Relaxed structures: Ir2Al9

In Ir2Al9, every Ir atom was replaced by Co or Ru. Each began in the structure of Ir2Al9, and the atoms and the lattice relaxed within its symmetry.

Co2Al9 (P21/c), relaxed in PBE:
{"group": "P2_1/c", "cell": {"a": 6.204, "b": 6.284, "c": 8.544, "beta": 94.88}, "sites": [["Al", "2b", 0.5, 0, 0], ["Al", "4e", 0.0942, 0.0338, 0.7321], ["Al", "4e", 0.1093, 0.6917, 0.5028], ["Al", "4e", 0.2849, 0.1143, 0.4561], ["Al", "4e", 0.4124, 0.7104, 0.7704], ["Co", "4e", 0.2363, 0.1184, 0.1666]]}

Co2Al9 (P21/c), held on the lattice of Ir2Al9, relaxed in PBE:
{"group": "P2_1/c", "cell": {"a": 6.398, "b": 6.472, "c": 8.765, "beta": 95.02}, "sites": [["Al", "2b", 0.5, 0, 0], ["Al", "4e", 0.0929, 0.0316, 0.7297], ["Al", "4e", 0.1102, 0.6865, 0.5022], ["Al", "4e", 0.2787, 0.1223, 0.452], ["Al", "4e", 0.413, 0.7049, 0.7741], ["Co", "4e", 0.2379, 0.1203, 0.1654]]}
